Relaxed structures from a DFT study of Sb on Si's site in HfSiO4 (I41/amd)

They can include metastable forms and reference structures, such as a clean host or a free molecule. Learned potentials proposed many of the starting structures, and made any amorphous part.

A periodic cell (Hf42O168SbSi41, charge -2, atomic moments summing to 0.6 μB), relaxed in r2SCAN:
252
Lattice="-13.1625 0 5.9708 -6.5812 -13.1625 0 3.2906 3.2906 14.927" pbc="T T T"
O -4.463 -8.074 0.291
O -6.04 -10.157 0.726
Si -3.283 -4.928 0.744
O -6.52 -12.69 1.04
O -9.893 -12.744 1.846
O -3.269 -6.14 1.828
O -3.287 -3.711 1.822
Sb -7.077 -11.037 2.24
Si -6.573 -4.936 2.227
Hf -3.284 -1.628 2.255
O -5.354 -8.208 2.63
O -7.815 -8.111 2.617
O -5.37 -1.666 2.644
O -1.22 -1.608 2.694
O -7.793 -4.948 3.305
O -5.36 -4.944 3.309
O -5.415 -11.586 3.438
O -11.973 -11.544 3.36
Si -6.593 -8.295 3.693
Hf -9.869 -4.95 3.728
Hf -3.281 -4.947 3.716
Si -6.577 -1.66 3.734
O -7.944 -12.08 3.758
Hf -9.897 -11.565 3.854
O -3.283 -7.013 4.144
O -9.867 -2.881 4.14
O -9.832 -9.452 4.164
O -9.882 -7.014 4.157
O -3.28 -2.892 4.161
O -3.448 -0.477 4.186
O -13.155 -9.441 4.814
O -13.16 -7.003 4.814
O -6.572 -7.048 4.783
O -6.579 -2.882 4.805
O -6.584 -0.448 4.822
O -6.617 -9.447 4.866
O 0.143 -0.535 4.925
Hf -13.176 -11.523 5.235
Si -9.866 -8.232 5.236
Hf -6.58 -4.977 5.205
Hf -13.157 -4.913 5.243
Si -9.866 -1.657 5.211
Si -3.319 -1.685 5.246
Hf -6.606 -11.598 5.266
O -17.576 -11.656 5.522
O -11.082 -4.937 5.636
O -8.653 -4.95 5.631
O -4.508 -4.948 5.63
O -2.069 -4.948 5.633
O -15.209 -11.512 5.657
O -11.118 -11.519 5.69
O -8.684 -11.412 5.821
O -15.212 -8.237 6.288
O -11.09 -8.236 6.309
O -8.669 -8.217 6.335
O -4.497 -8.233 6.307
O -4.518 -1.697 6.343
O -11.077 -1.649 6.29
O -8.654 -1.65 6.296
O -2.083 -1.636 6.305
Si -16.465 -11.536 6.703
Hf -6.584 -8.253 6.701
Hf -13.158 -8.225 6.723
Si -9.868 -4.934 6.714
Si -3.289 -4.943 6.703
Hf -6.592 -1.657 6.721
Hf -13.155 -1.517 6.715
Si -9.93 -11.489 6.803
O -13.166 -10.301 7.145
O -6.591 -6.166 7.108
O -13.157 -6.148 7.132
O -13.161 -3.705 7.129
O -6.598 -3.731 7.116
O -6.592 0.42 7.144
O -6.567 -10.296 7.18
O -0.013 0.407 7.178
O -16.501 -10.297 7.754
O -3.285 -6.157 7.781
O -9.877 -6.146 7.8
O -9.865 -3.717 7.793
O -3.283 -3.726 7.785
O -9.884 0.421 7.794
O -3.349 0.432 7.848
O -9.97 -10.284 7.885
Si -13.198 -11.521 8.224
Hf -16.471 -8.232 8.191
Hf -9.873 -8.216 8.231
Hf -3.288 -8.232 8.197
Si -6.593 -4.95 8.187
Si -13.158 -4.919 8.201
Hf -9.886 -1.635 8.206
Hf -3.298 -1.639 8.219
Si -0.014 1.642 8.234
O -14.385 -8.23 8.621
O -11.948 -8.212 8.633
O -7.803 -8.229 8.634
O -5.357 -8.225 8.625
O -7.807 -1.654 8.62
O -5.373 -1.654 8.634
O -11.94 -1.644 8.622
O -1.222 -1.649 8.627
O -14.413 -11.518 9.295
O -11.98 -11.526 9.312
O -14.372 -4.945 9.286
O -11.941 -4.942 9.287
O -7.802 -4.945 9.278
O -5.369 -4.946 9.251
O -1.236 1.647 9.309
O 1.211 1.633 9.306
Hf -16.589 -11.527 9.705
Hf -9.902 -11.507 9.74
Si -13.172 -8.228 9.702
Si -6.577 -8.229 9.7
Hf -9.876 -4.93 9.699
Hf -3.29 -4.925 9.663
Si -13.143 -1.647 9.717
Si -6.595 -1.648 9.702
Si -0.003 -1.642 9.701
O -16.472 -9.446 10.106
O -9.864 -7.001 10.127
O -3.288 -6.998 10.094
O -9.876 -2.871 10.121
O -3.283 -2.842 10.093
O -9.873 -0.445 10.127
O -3.292 -0.419 10.13
O -9.865 -9.432 10.152
O -13.162 -9.442 10.784
O -6.584 -9.447 10.777
O -13.166 -7.016 10.784
O -6.576 -7.004 10.769
O -13.168 -2.904 10.762
O -6.598 -2.866 10.777
O -6.589 -0.436 10.786
O -0.004 -0.428 10.784
Hf -13.199 -11.52 11.18
Si -16.453 -8.236 11.187
Si -9.861 -8.211 11.217
Si -3.289 -8.219 11.169
Hf -13.16 -4.946 11.186
Hf -6.587 -4.937 11.173
Si -9.867 -1.656 11.204
Si -3.286 -1.642 11.194
Hf -0.002 1.651 11.203
O -4.518 -4.842 11.52
O -15.233 -11.52 11.63
O -11.086 -4.945 11.614
O -8.658 -4.928 11.605
O -2.072 -4.88 11.552
O -2.08 1.649 11.624
O 2.079 1.631 11.59
O -4.517 1.653 11.62
O -17.669 -11.537 11.666
O -4.512 -8.242 12.223
O -15.232 -8.24 12.267
O -11.08 -8.212 12.286
O -8.645 -8.211 12.296
O -11.058 -1.691 12.312
O -8.643 -1.651 12.277
O -4.505 -1.643 12.267
O -2.067 -1.639 12.269
Si -3.311 -4.878 12.601
Hf -13.151 -8.233 12.686
Hf -6.557 -8.221 12.702
Si -9.868 -4.939 12.691
Hf -13.148 -1.668 12.698
Hf -6.577 -1.648 12.684
Hf 0.01 -1.639 12.682
Si -9.859 1.635 12.706
Si -3.299 1.656 12.697
O -13.158 -10.301 13.102
O -6.577 -10.305 13.096
O -13.151 -6.164 13.099
O -6.59 -6.136 13.069
O -13.154 -3.734 13.095
O -6.565 -3.715 13.098
O -6.578 0.423 13.101
O 0.013 0.433 13.105
O -3.386 -6.123 13.583
O -3.287 -3.686 13.713
O -16.44 -10.309 13.784
O -9.869 -10.292 13.775
O -9.859 -6.153 13.775
O -9.863 -3.729 13.776
O -9.855 0.418 13.788
O -3.294 0.436 13.77
Hf -3.215 -8.204 14.136
Hf -9.831 -8.224 14.199
Si -13.148 -4.948 14.174
Si -6.575 -4.94 14.17
Hf -9.865 -1.656 14.188
Hf -3.281 -1.627 14.18
Si -6.574 1.642 14.176
Si 0.007 1.652 14.187
O -5.362 -8.188 14.535
O -14.367 -8.225 14.584
O -11.928 -8.227 14.595
O -7.759 -8.233 14.62
O -11.941 -1.651 14.604
O -7.791 -1.65 14.591
O -5.359 -1.644 14.59
O -1.205 -1.632 14.583
O -5.355 -4.975 15.241
O -14.369 -4.942 15.241
O -7.792 -4.922 15.249
O -11.935 -4.939 15.257
O -7.788 1.639 15.255
O -5.357 1.642 15.255
O -1.218 1.643 15.255
O 1.217 1.666 15.269
Hf -3.243 -4.912 15.554
Si -13.15 -8.226 15.665
Si -6.51 -8.212 15.713
Hf -9.856 -4.94 15.68
Si -6.575 -1.65 15.669
Hf -9.868 1.639 15.673
Hf -3.281 1.649 15.683
O -3.264 -2.827 16.044
O -16.439 -9.441 16.067
O -9.863 -9.442 16.096
O -9.856 -7.012 16.099
O -9.866 -2.867 16.091
O -9.865 -0.44 16.088
O -3.29 -0.415 16.088
O -13.154 -9.448 16.736
O -13.153 -7.004 16.737
O -13.159 -2.86 16.742
O -6.587 -2.863 16.748
O -6.572 -0.434 16.747
O -6.705 -6.989 16.785
Si -9.863 -8.23 17.179
Hf -13.155 -4.933 17.153
Hf -6.577 -4.941 17.167
Si -9.865 -1.651 17.171
Hf -6.57 1.638 17.156
O -11.08 -4.942 17.578
O -8.654 -4.922 17.584
O -8.648 1.623 17.557
O -4.5 1.639 17.576
O -15.216 -8.217 18.194
O -11.093 -8.226 18.242
O -11.085 -1.644 18.242
O -8.647 -1.649 18.246
Hf -13.148 -8.242 18.644
Si -9.864 1.627 18.64
Si -9.868 -4.93 18.665
O -13.115 -3.709 19.033
O -6.544 2.829 19.033
O -13.174 -6.145 19.067
O -9.871 0.42 19.72
O -9.855 2.857 19.68
Si -13.127 -4.91 20.126
O -11.943 -1.645 20.559

A periodic cell (Hf42O168SbSi41, atomic moments summing to 0.8 μB), relaxed in r2SCAN:
252
Lattice="-13.1625 0 5.9708 -6.5812 -13.1625 0 3.2906 3.2906 14.927" pbc="T T T"
O -4.506 -8.225 0.323
Si -3.282 -4.935 0.744
O -6.564 -10.308 1.022
O -3.287 -6.15 1.826
O -3.273 -3.713 1.821
O -9.822 -12.715 1.865
Sb -6.841 -11.768 2.237
Si -6.575 -4.937 2.237
Hf -3.278 -1.639 2.24
O -5.37 -8.239 2.647
O -1.193 -1.601 2.613
O -7.796 -8.264 2.676
O -5.35 -1.634 2.655
O -11.972 -11.511 3.329
O -7.792 -4.931 3.315
O -5.356 -4.925 3.314
O -5.381 -11.493 3.451
O -7.941 -11.111 3.675
Si -6.571 -8.224 3.748
Hf -9.863 -4.938 3.724
Hf -3.287 -4.931 3.73
Si -6.571 -1.639 3.73
Hf -9.951 -11.494 3.833
O -3.296 -7.005 4.144
O -9.839 -2.866 4.116
O -3.268 -2.847 4.141
O -9.97 -9.421 4.176
O -9.862 -7.001 4.154
O -3.279 -0.416 4.164
O -13.166 -9.453 4.815
O -13.161 -7.027 4.81
O -6.583 -6.981 4.801
O -6.573 -2.855 4.807
O -6.576 -0.423 4.811
O -0.037 -0.395 4.793
O -6.505 -9.382 4.895
Hf -13.193 -11.52 5.237
Si -9.889 -8.207 5.245
Hf -13.156 -4.976 5.216
Hf -6.58 -4.924 5.221
Si -9.849 -1.659 5.204
Si -3.284 -1.64 5.234
Hf -6.598 -11.459 5.333
O -15.229 -11.522 5.65
O -17.622 -11.438 5.552
O -11.085 -4.94 5.634
O -8.652 -4.926 5.637
O -4.503 -4.922 5.632
O -2.07 -4.927 5.632
O -11.124 -11.517 5.679
O -8.687 -11.555 5.784
O -15.24 -8.234 6.305
O -11.097 -8.202 6.331
O -8.661 -8.232 6.312
O -4.494 -8.203 6.323
O -11.062 -1.743 6.273
O -8.642 -1.635 6.294
O -4.507 -1.644 6.306
O -2.075 -1.638 6.321
Hf -13.134 -1.727 6.62
Si -16.47 -11.506 6.703
Hf -13.168 -8.239 6.727
Hf -6.577 -8.199 6.727
Si -9.869 -4.934 6.716
Si -3.287 -4.928 6.712
Hf -6.577 -1.643 6.719
O -19.344 -12.875 6.776
Si -9.928 -11.524 6.791
O -13.173 -10.304 7.144
O -13.165 -6.174 7.133
O -6.581 -6.138 7.127
O -13.153 -3.754 7.119
O -6.581 -3.71 7.13
O -6.588 0.427 7.142
O -6.591 -10.286 7.176
O 0 0.43 7.158
O -16.48 -10.303 7.8
O -9.929 -10.295 7.848
O -9.869 -6.149 7.8
O -3.284 -6.145 7.788
O -9.863 -3.722 7.801
O -3.29 -3.715 7.795
O -9.922 0.43 7.773
O -3.363 0.422 7.859
Si -13.179 -11.521 8.224
Hf -16.461 -8.229 8.209
Hf -9.879 -8.22 8.228
Hf -3.288 -8.223 8.199
Si -13.158 -4.958 8.21
Si -6.58 -4.925 8.21
Hf -9.873 -1.646 8.196
Hf -3.295 -1.647 8.226
Si -0.015 1.644 8.238
O -14.387 -8.231 8.629
O -11.953 -8.227 8.637
O -7.801 -8.216 8.629
O -5.367 -8.215 8.626
O -5.37 -1.652 8.628
O -11.936 -1.642 8.615
O -7.803 -1.643 8.622
O -1.217 -1.644 8.625
O -14.4 -11.522 9.292
O -11.97 -11.515 9.313
O -14.375 -4.938 9.287
O -11.943 -4.941 9.289
O -7.794 -4.932 9.291
O -5.362 -4.932 9.285
O -1.235 1.639 9.306
O 1.212 1.644 9.292
Hf -16.475 -11.514 9.718
Si -13.171 -8.227 9.71
Si -6.583 -8.223 9.706
Hf -9.866 -4.93 9.702
Hf -3.286 -4.931 9.689
Si -13.155 -1.628 9.692
Si -6.588 -1.647 9.704
Si 0.002 -1.647 9.701
Hf -3.312 1.646 9.737
O -16.458 -9.439 10.124
O -9.867 -9.438 10.138
O -9.869 -7.004 10.123
O -3.29 -7.008 10.091
O -9.873 -2.859 10.113
O -3.289 -2.859 10.114
O -9.871 -0.425 10.109
O -3.29 -0.43 10.139
O -13.168 -9.441 10.791
O -6.583 -9.444 10.78
O -13.167 -7.006 10.785
O -6.584 -7.009 10.787
O -6.587 -2.863 10.783
O -13.169 -2.844 10.771
O -6.586 -0.432 10.785
O -0.004 -0.433 10.783
Si -16.453 -8.219 11.197
Si -9.866 -8.217 11.207
Si -3.298 -8.23 11.157
Hf -13.158 -4.93 11.191
Hf -6.576 -4.936 11.195
Si -3.289 -1.651 11.205
Si -9.874 -1.64 11.19
Hf -6.589 1.644 11.198
Hf -0.004 1.64 11.194
O -15.234 -11.52 11.611
O -11.085 -4.932 11.606
O -8.65 -4.938 11.609
O -4.503 -4.92 11.591
O -2.069 -4.918 11.588
O -4.51 1.646 11.623
O -2.076 1.644 11.621
O -17.668 -11.512 11.651
O -4.51 -8.216 12.239
O -15.232 -8.223 12.272
O -11.082 -8.218 12.284
O -8.648 -8.219 12.287
O -4.507 -1.653 12.281
O -2.071 -1.654 12.283
O -11.095 -1.633 12.266
O -8.66 -1.645 12.273
Hf -13.159 -8.224 12.688
Hf -6.574 -8.23 12.69
Si -9.868 -4.938 12.685
Si -3.285 -4.919 12.667
Hf -6.582 -1.651 12.687
Hf -13.167 -1.638 12.686
Hf 0.003 -1.648 12.686
Si -9.858 1.645 12.699
Si -3.29 1.645 12.699
O -13.154 -10.301 13.1
O -6.572 -10.304 13.088
O -6.566 -6.161 13.11
O -13.156 -6.146 13.095
O -13.159 -3.713 13.092
O -6.576 -3.727 13.099
O -6.575 0.424 13.099
O 0.003 0.426 13.102
O -3.281 -6.147 13.717
O -16.437 -10.3 13.772
O -9.865 -10.299 13.776
O -9.865 -6.153 13.767
O -9.871 -3.721 13.762
O -3.287 -3.716 13.763
O -9.856 0.426 13.775
O -3.284 0.428 13.776
Hf -3.241 -8.238 14.067
Hf -9.865 -8.225 14.186
Si -13.157 -4.93 14.174
Si -6.574 -4.939 14.184
Hf -9.87 -1.653 14.177
Hf -3.287 -1.65 14.186
Si -6.57 1.643 14.175
Si 0.009 1.648 14.174
O -5.332 -8.264 14.609
O -14.375 -8.226 14.585
O -11.94 -8.228 14.592
O -7.779 -8.237 14.605
O -7.794 -1.661 14.588
O -5.361 -1.653 14.591
O -11.946 -1.648 14.59
O -1.21 -1.642 14.595
O -14.375 -4.93 15.249
O -7.786 1.641 15.249
O 1.234 1.653 15.242
O -11.941 -4.932 15.253
O -7.793 -4.938 15.26
O -5.359 -4.934 15.265
O -5.353 1.641 15.256
O -1.199 1.663 15.265
Si -13.16 -8.229 15.665
Si -6.563 -8.223 15.684
Hf -9.866 -4.939 15.668
Hf -3.288 -4.949 15.655
Si -6.578 -1.657 15.668
Hf -9.866 1.628 15.654
Hf -3.281 1.645 15.676
O -16.46 -9.456 16.071
O -9.867 -9.443 16.09
O -9.872 -7.012 16.086
O -9.869 -2.875 16.078
O -3.289 -2.866 16.089
O -9.867 -0.452 16.072
O -3.281 -0.428 16.087
O -13.16 -9.447 16.742
O -13.159 -7.01 16.741
O -6.577 -0.438 16.741
O -6.575 -7.002 16.759
O -13.158 -2.863 16.75
O -6.574 -2.87 16.753
Hf -6.571 1.638 17.149
Si -9.884 -8.226 17.165
Hf -13.157 -4.935 17.156
Hf -6.58 -4.942 17.179
Si -9.867 -1.662 17.158
O -11.094 1.571 17.528
O -8.648 1.588 17.535
O -11.085 -4.943 17.574
O -8.658 -4.937 17.574
O -4.493 1.651 17.573
O -15.231 -8.225 18.192
O -11.1 -8.228 18.242
O -11.083 -1.665 18.239
O -8.65 -1.665 18.238
Hf -13.154 -8.219 18.643
Si -9.876 1.588 18.593
Si -9.871 -4.951 18.655
O -13.144 -6.139 19.049
O -13.159 -3.715 19.07
O -6.589 2.859 19.063
O -9.907 2.832 19.595
O -9.866 0.389 19.702
Si -13.16 -4.936 20.144
O -11.938 -1.65 20.561

A periodic cell (Hf16O64SbSi15, charge -3), relaxed in r2SCAN:
96
Lattice="6.5812 -6.5812 5.9708 6.5812 6.5812 5.9708 -6.5812 -6.5812 5.9708" pbc="T T T"
O 0.312 0.169 0.46
O -1.232 -1.852 2.692
O 1.218 -1.656 2.689
Si -0.019 -1.583 3.75
Hf 3.147 1.671 3.763
O 3.278 -2.817 4.149
O 3.308 -0.408 4.161
O 0.056 -2.825 4.832
O -0.056 -0.414 4.874
Si 3.304 -1.622 5.241
Hf 0.136 -4.902 5.278
O 4.549 -4.883 5.459
O -4.406 -4.826 5.557
O 2.217 -4.953 5.7
O -2.002 -4.917 5.692
O 2.094 1.631 5.75
O 4.53 1.644 5.677
O 4.52 -1.661 6.318
O 2.089 -1.583 6.309
Si -3.273 -4.911 6.718
Hf 0.008 -1.637 6.706
Si 3.583 -4.987 6.836
Hf 6.592 -1.812 6.757
Si 3.332 1.641 6.769
Hf 6.62 4.838 6.818
O 6.632 -3.81 7.036
O 0.054 -3.725 7.112
O 6.614 2.758 7.136
O 0.038 -6.138 7.178
O 6.587 0.341 7.184
O -3.341 -6.151 7.772
O -3.317 -3.709 7.808
O 3.242 -3.685 7.825
O 3.352 0.427 7.847
O 3.367 2.88 7.814
O 3.025 -6.186 7.887
Sb 5.916 -5.466 8.082
Hf -3.291 -8.214 8.232
Hf 3.267 -8.202 8.245
Si -0.007 -4.899 8.235
Hf 3.281 -1.68 8.234
Si 6.605 1.563 8.242
O -1.235 -1.85 8.548
O -1.221 -8.189 8.624
O 1.208 -8.232 8.636
O 1.218 -1.742 8.572
O 5.362 -1.667 8.685
O 7.808 -1.676 8.653
O -1.239 -4.892 9.288
O 5.4 1.639 9.326
O 7.819 1.636 9.331
O 1.16 -4.828 9.364
O 7.812 -4.812 9.488
Si -0.028 -1.619 9.613
Si -0.009 -8.18 9.705
O 5.205 -4.432 9.662
Si 6.6 -1.625 9.733
Hf 3.344 1.682 9.726
Hf 3.242 -4.868 9.809
Hf 9.908 1.673 9.751
O 3.288 -9.403 10.125
O 9.905 -0.44 10.118
O -0.138 -0.145 10.114
O 3.322 -6.978 10.161
O 9.92 -2.851 10.173
O 3.177 -2.807 10.159
O 3.259 -0.392 10.168
O 0.02 -9.382 10.773
O -0.001 -6.957 10.761
O -0.007 -2.698 10.847
O 6.616 -0.376 10.788
O 6.667 -2.749 10.884
Hf 0.074 -11.505 11.058
Si 3.29 -8.207 11.219
Hf -0.03 -4.938 11.203
Hf 6.589 -4.846 11.176
Si 3.279 -1.615 11.235
Si 9.91 -1.622 11.227
O 2.044 -4.941 11.661
O 4.484 -4.967 11.765
O 2.073 -8.211 12.288
O 4.502 -8.23 12.285
O 2.109 -1.731 12.34
O 4.527 -1.618 12.276
O 8.692 -1.643 12.303
O 11.117 -1.557 12.319
Hf 6.609 -1.62 12.696
Si 3.247 -4.942 12.767
O 6.591 -6.164 13.149
O 6.632 -3.685 13.063
O 3.248 -6.169 13.825
O 3.21 -3.702 13.808
Hf 3.293 -8.245 14.202
Si 6.602 -4.898 14.153
O 5.343 -4.685 15.132
O 7.867 -4.784 15.176

A periodic cell (Hf16O64SbSi15, net moment 1 μB), relaxed in HSE06:
96
Lattice="6.5812 -6.5812 5.9708 6.5812 6.5812 5.9708 -6.5812 -6.5812 5.9708" pbc="T T T"
O 0.409 0.287 0.817
O -1.183 -1.596 2.606
O 1.228 -1.646 2.657
Si 0.007 -1.628 3.716
Hf 3.263 1.638 3.737
O 3.305 -0.437 4.136
O 3.315 -2.867 4.164
O -0.007 -2.84 4.793
O -0.045 -0.398 4.78
Hf 0.011 -4.931 5.221
Si 3.299 -1.642 5.222
O -4.445 -4.851 5.561
O 4.5 1.633 5.638
O 2.101 -4.951 5.651
O 4.542 -4.986 5.661
O -2.051 -4.935 5.653
O 2.08 1.642 5.684
O 2.075 -1.624 6.279
O 4.505 -1.639 6.307
Hf 6.607 4.851 6.625
Si -3.292 -4.931 6.701
Si 3.314 -4.934 6.727
Hf -0.007 -1.652 6.689
Hf 6.58 -1.681 6.706
Si 3.303 1.643 6.732
O 6.586 -3.749 7.003
O 0.007 -6.141 7.122
O 0.005 -3.727 7.114
O 6.573 0.399 7.147
O 6.583 2.817 7.128
O -3.33 -6.155 7.766
O 3.351 -6.124 7.837
O -3.319 -3.737 7.798
O 3.293 -3.713 7.785
O 3.317 0.432 7.808
O 3.324 2.865 7.794
Hf -3.289 -8.233 8.203
Hf 3.305 -8.218 8.208
Sb 6.329 -5.198 8.209
Si -0.024 -4.931 8.198
Hf 3.29 -1.649 8.211
Si 6.592 1.615 8.215
O -1.208 -8.208 8.607
O 1.226 -8.198 8.62
O -1.228 -1.725 8.575
O 1.207 -1.691 8.573
O 5.367 -1.69 8.648
O 7.786 -1.682 8.617
O -1.239 -4.95 9.268
O 1.179 -4.941 9.285
O 5.382 1.648 9.292
O 7.796 1.645 9.3
O 7.778 -4.932 9.412
O 5.229 -4.532 9.623
Si -0.011 -1.704 9.636
Si 0.003 -8.221 9.683
Si 6.591 -1.653 9.713
Hf 9.871 1.633 9.724
Hf 3.323 1.657 9.7
Hf 3.213 -4.915 9.789
O 3.329 -9.415 10.09
O 3.295 -6.997 10.13
O 9.868 -2.87 10.13
O 3.216 -2.841 10.114
O 3.288 -0.422 10.127
O 9.878 -0.449 10.114
O -0.036 -0.468 10.643
O 0.004 -9.444 10.73
O 0 -2.901 10.742
O -0.007 -7.023 10.777
O 6.589 -0.411 10.761
O 6.67 -2.806 10.854
Hf 0.057 -11.539 11.095
Si 3.291 -8.222 11.189
Hf -0.03 -4.974 11.193
Si 3.297 -1.644 11.192
Si 9.882 -1.65 11.196
Hf 6.565 -4.884 11.288
O 2.041 -4.942 11.642
O 4.474 -4.974 11.741
O 2.071 -8.237 12.255
O 4.494 -8.225 12.27
O 2.1 -1.727 12.27
O 4.519 -1.652 12.258
O 8.689 -1.611 12.295
O 11.107 -1.646 12.255
Si 3.238 -4.952 12.748
Hf 6.597 -1.619 12.685
O 6.58 -6.161 13.115
O 6.586 -3.711 13.133
O 3.219 -6.17 13.808
O 3.251 -3.734 13.812
Hf 3.276 -8.246 14.177
Si 6.578 -4.945 14.178
O 5.361 -4.942 15.239
O 7.812 -4.939 15.222

A periodic cell (Hf16O64SbSi15, charge -2, net moment 1 μB), relaxed in HSE06:
96
Lattice="6.5812 -6.5812 5.9708 6.5812 6.5812 5.9708 -6.5812 -6.5812 5.9708" pbc="T T T"
O 1.203 -1.62 2.65
O -1.227 -1.618 2.696
Si 0.01 -1.656 3.745
Hf 3.155 1.642 3.725
O 3.275 -2.843 4.142
O 3.295 -0.429 4.163
O 0.007 -2.912 4.782
O 0.14 -0.539 4.909
Hf 0.033 -4.975 5.221
Si 3.298 -1.648 5.226
O -4.405 -5.076 5.533
O 4.507 -4.89 5.592
O 4.493 1.655 5.644
O 2.114 -4.951 5.658
O -2.031 -4.95 5.66
O 2.071 1.647 5.69
O 2.107 -1.665 6.324
O 4.52 -1.684 6.288
Hf 6.621 -1.615 6.615
Si -3.287 -4.952 6.696
Si 3.353 -4.926 6.748
O 7.125 -3.58 6.709
Hf 0.021 -1.684 6.718
Si 3.296 1.651 6.728
Hf 6.578 5.063 6.716
O 6.631 -6.104 7.015
O 0.011 -6.153 7.116
O 0.013 -3.742 7.132
O 6.6 0.472 7.106
O 6.572 2.899 7.149
O -3.325 -3.715 7.745
O 3.271 -6.167 7.791
O -3.324 -6.146 7.79
O 3.163 -3.719 7.827
O 3.301 0.427 7.789
O 3.312 2.861 7.806
Hf -3.319 -8.205 8.205
Hf 3.282 -8.218 8.211
Si -0.03 -4.953 8.213
Sb 6.078 -4.452 8.206
Hf 3.295 -1.657 8.206
Si 6.591 1.669 8.199
O 1.196 -8.195 8.573
O -1.245 -8.134 8.563
O -1.222 -1.673 8.605
O 1.211 -1.66 8.623
O 7.805 -1.635 8.621
O 5.36 -1.534 8.582
O 1.167 -4.961 9.307
O -1.259 -4.934 9.263
O 5.38 1.627 9.279
O 7.793 1.629 9.296
O 7.744 -4.997 9.398
Si -0.032 -8.168 9.625
O 5.217 -5.503 9.707
Si -0.013 -1.656 9.684
Si 6.566 -1.711 9.666
Hf 3.324 1.618 9.694
Hf 9.876 1.649 9.732
Hf 3.254 -4.983 9.798
O 3.28 -9.469 10.14
O 3.161 -7.059 10.107
O 3.322 -2.882 10.123
O 9.864 -2.86 10.108
O 3.306 -0.468 10.088
O 9.888 -0.441 10.123
O -0.097 -9.41 10.609
O -0.008 -6.987 10.745
O -0.01 -0.432 10.723
O -0.016 -2.854 10.767
O 6.53 -2.868 10.817
O 6.588 -0.473 10.753
Hf 0.077 -11.491 11.158
Si 3.295 -8.238 11.191
Hf 6.55 -5.02 11.222
Hf -0.045 -4.898 11.192
Si 3.287 -1.66 11.185
Si 9.874 -1.654 11.191
O 2.045 -4.936 11.637
O 4.467 -4.84 11.771
O 4.526 -8.22 12.241
O 2.068 -1.655 12.248
O 2.116 -8.111 12.276
O 8.66 -1.667 12.258
O 4.482 -1.637 12.269
O 11.08 -1.643 12.275
Hf 6.571 -1.656 12.649
Si 3.226 -4.91 12.756
O 6.579 -6.171 13.126
O 6.586 -3.712 13.129
O 3.254 -6.139 13.807
O 3.191 -3.697 13.82
Hf 3.276 -8.225 14.172
Si 6.575 -4.936 14.176
O 5.351 -4.946 15.224
O 7.811 -4.941 15.225

A periodic cell (Hf16O64SbSi15, net moment 1 μB), relaxed in DD-RSH-CAM:
96
Lattice="6.5812 -6.5812 5.9708 6.5812 6.5812 5.9708 -6.5812 -6.5812 5.9708" pbc="T T T"
O 0.375 0.295 0.815
O -1.18 -1.607 2.611
O 1.22 -1.645 2.658
Si 0.005 -1.63 3.716
Hf 3.273 1.639 3.742
O 3.305 -0.443 4.14
O 3.312 -2.858 4.165
O -0.006 -2.835 4.792
O -0.039 -0.411 4.78
Hf 0.01 -4.932 5.221
Si 3.299 -1.643 5.222
O -4.441 -4.862 5.567
O 4.497 1.633 5.643
O 2.106 -4.95 5.652
O 4.53 -4.98 5.661
O -2.057 -4.936 5.654
O 2.09 1.644 5.688
O 2.084 -1.627 6.279
O 4.499 -1.638 6.303
Hf 6.606 4.855 6.624
Si -3.29 -4.932 6.702
Si 3.312 -4.936 6.727
Hf -0.006 -1.654 6.687
Hf 6.581 -1.67 6.701
Si 3.304 1.642 6.734
O 6.588 -3.743 6.998
O 0.007 -6.135 7.125
O 0.005 -3.736 7.116
O 6.574 0.411 7.148
O 6.583 2.813 7.128
O -3.328 -6.147 7.766
O 3.338 -6.121 7.832
O -3.316 -3.743 7.796
O 3.295 -3.721 7.784
O 3.316 0.439 7.807
O 3.322 2.856 7.796
Hf -3.293 -8.233 8.204
Hf 3.306 -8.217 8.208
Sb 6.353 -5.174 8.209
Si -0.02 -4.933 8.199
Hf 3.29 -1.653 8.21
Si 6.59 1.619 8.215
O -1.201 -8.208 8.608
O 1.216 -8.2 8.617
O -1.219 -1.721 8.575
O 1.201 -1.692 8.572
O 5.376 -1.688 8.647
O 7.779 -1.679 8.619
O -1.227 -4.949 9.267
O 1.174 -4.94 9.285
O 5.387 1.647 9.289
O 7.788 1.644 9.298
O 7.784 -4.931 9.417
O 5.236 -4.566 9.626
Si -0.01 -1.703 9.634
Si 0.003 -8.219 9.68
Si 6.59 -1.651 9.712
Hf 9.869 1.634 9.725
Hf 3.322 1.655 9.702
Hf 3.217 -4.917 9.79
O 3.323 -9.409 10.095
O 3.29 -7.005 10.133
O 9.87 -2.863 10.13
O 3.226 -2.837 10.117
O 9.878 -0.456 10.116
O 3.29 -0.432 10.127
O -0.031 -0.477 10.64
O 0.006 -9.434 10.726
O 0.001 -2.893 10.74
O -0.007 -7.027 10.771
O 6.659 -2.801 10.848
O 6.588 -0.418 10.76
Hf 0.053 -11.539 11.091
Si 3.291 -8.222 11.19
Hf -0.027 -4.971 11.193
Si 9.882 -1.651 11.195
Si 3.296 -1.645 11.192
Hf 6.565 -4.888 11.292
O 2.05 -4.941 11.645
O 4.466 -4.971 11.744
O 2.078 -8.235 12.255
O 4.487 -8.226 12.267
O 2.105 -1.716 12.267
O 4.508 -1.65 12.258
O 11.099 -1.652 12.253
O 8.695 -1.618 12.29
Hf 6.595 -1.62 12.684
Si 3.239 -4.951 12.75
O 6.581 -6.153 13.117
O 6.585 -3.722 13.131
O 3.222 -6.161 13.809
O 3.25 -3.741 13.812
Hf 3.278 -8.245 14.176
Si 6.578 -4.945 14.178
O 5.37 -4.942 15.238
O 7.801 -4.939 15.224
